In3TePS (P3m1)

This crystal was derived from In3TeSeS (P3m1; itself made from InTe by substitution) by replacing Se by P.

We optimised the atoms and lattice with plane-wave PBEsol in our DFT code, keeping the symmetry. For comparison we relaxed it with the machine-learned potential SevenNet-l3i5.

Computing times, on virtual CPUs of a shared AMD EPYC server
Method | k-points | One run
PBEsol (our DFT code) | 10×10×4 | 29 s on 1 CPU
r2SCAN (our DFT code) | 10×10×4 | 49 s on 1 CPU
TM (VASP) | 10×10×4 | not given
HSE06 (our DFT code) | 8×8×3 | 93 s on 2 CPUs
SevenNet-l3i5 | n/a | under 1 s on 1 CPU
One run is the wall time to compute the 6-atom cell from scratch, at fixed geometry with those k-points, plus any analysis of its bands, orbitals and charges, which differs between methods.

PBEsol: This metal's shear constants change too much with the k-mesh or smearing to give. The formation energy's elemental references include orthorhombic P and the S8 molecule. The plasma energy is the unscreened one, from the bands' slopes on the Fermi surface, which was sampled on a fine grid of its own, and not on the k-mesh. It is not the plasmon's energy, which is shifted by transitions between bands. Among metals that have been measured, Drude fits to optical data mostly come within 10% of such values for simple and noble metals. They are up to about 40% lower for transition metals and their compounds, and lower still for strongly correlated ones. The mean over directions is a root mean square. The resistivity is only the part that phonons cause in a perfect, ordered crystal, by the Boltzmann equation with harmonic phonons and no thermal expansion. In tests, half of 74 compounds measured 1.1 to 2 times r2SCAN's value, or 1.2 to 2.1 times PBEsol's, in part from their defects. A quarter measured more, carbides often several times as much, and a few about a third less than was computed. The mean over directions is the inverse of the mean conductivity, and is near a polycrystal's value.

The crystal is trigonal, P3m1 (No. 156), with a = 4.040 Å, c = 9.925 Å. Its sites are S 1b (1/3, 2/3, 0.842); P 1c (2/3, 1/3, 0.159); In 1a (0, 0, 0.011), 1c (2/3, 1/3, 0.690), 1b (1/3, 2/3, 0.301); Te 1a (0, 0, 0.498).

Property | Method and value
Formation energy (eV/atom) | PBEsol gives −0.275, SevenNet-l3i5 gives −0.275
Volume per atom (Å³) | PBEsol gives 23.39, SevenNet-l3i5 gives 24.39
Resistivity from phonons at 300 K (mean over directions), in μΩ cm | PBEsol gives 20
Drude plasma energy (mean over directions), in eV | PBEsol gives 5.92

It has no band gap in PBEsol. It has none in HSE06 either. r2SCAN in our DFT code disagrees on the resistivity from phonons at 300 K (mean over directions), giving 26 μΩ cm.

At 0 K, PBEsol finds no imaginary vibration in a supercell of 192 atoms, though SevenNet-l3i5 finds it unstable, with imaginary vibration in a supercell of 24 atoms (down to 40i cm⁻¹).